Relaxed structures: GeSi3C3Sn

Hydrostatic pressure was applied to GeSi3C3Sn. The atoms and the lattice relaxed at each pressure.

GeSi3C3Sn (Pm), at 2.5 GPa, relaxed in LDA (VASP):
{"group": "Pm", "cell": {"a": 5.605, "b": 3.291, "c": 5.823, "beta": 90.11}, "sites": [["C", "1a", 0.8593, 0, 0.349], ["C", "1b", 0.4188, 0.5, 0.1678], ["C", "1b", 0.857, 0.5, 0.8198], ["Ge", "1a", 0.3508, 0, 0.6605], ["Si", "1a", 0.526, 0, 0.3058], ["Si", "1a", 0.9406, 0, 0.6639], ["Si", "1b", 0.5258, 0.5, 0.8663], ["Sn", "1b", 0.0216, 0.5, 0.1668]]}

GeSi3C3Sn (Pm), at 5 GPa, relaxed in LDA (VASP):
{"group": "Pm", "cell": {"a": 5.58, "b": 3.271, "c": 5.795, "beta": 90.13}, "sites": [["C", "1a", 0.8594, 0, 0.3489], ["C", "1b", 0.4185, 0.5, 0.1681], ["C", "1b", 0.8573, 0.5, 0.8202], ["Ge", "1a", 0.3501, 0, 0.66], ["Si", "1a", 0.5262, 0, 0.3057], ["Si", "1a", 0.9401, 0, 0.664], ["Si", "1b", 0.5261, 0.5, 0.8665], ["Sn", "1b", 0.0223, 0.5, 0.1667]]}

GeSi3C3Sn (Pm), at 7.5 GPa, relaxed in LDA (VASP):
{"group": "Pm", "cell": {"a": 5.558, "b": 3.251, "c": 5.769, "beta": 90.15}, "sites": [["C", "1a", 0.8594, 0, 0.3488], ["C", "1b", 0.4182, 0.5, 0.1682], ["C", "1b", 0.8575, 0.5, 0.8205], ["Ge", "1a", 0.3493, 0, 0.6595], ["Si", "1a", 0.5264, 0, 0.3055], ["Si", "1a", 0.9396, 0, 0.6641], ["Si", "1b", 0.5264, 0.5, 0.8668], ["Sn", "1b", 0.0231, 0.5, 0.1665]]}

GeSi3C3Sn (Pm), at 10 GPa, relaxed in LDA (VASP):
{"group": "Pm", "cell": {"a": 5.539, "b": 3.232, "c": 5.745, "beta": 90.17}, "sites": [["C", "1a", 0.8593, 0, 0.3488], ["C", "1b", 0.4179, 0.5, 0.1683], ["C", "1b", 0.8578, 0.5, 0.821], ["Ge", "1a", 0.3485, 0, 0.6589], ["Si", "1a", 0.5267, 0, 0.3053], ["Si", "1a", 0.9391, 0, 0.6642], ["Si", "1b", 0.5268, 0.5, 0.8671], ["Sn", "1b", 0.0239, 0.5, 0.1664]]}
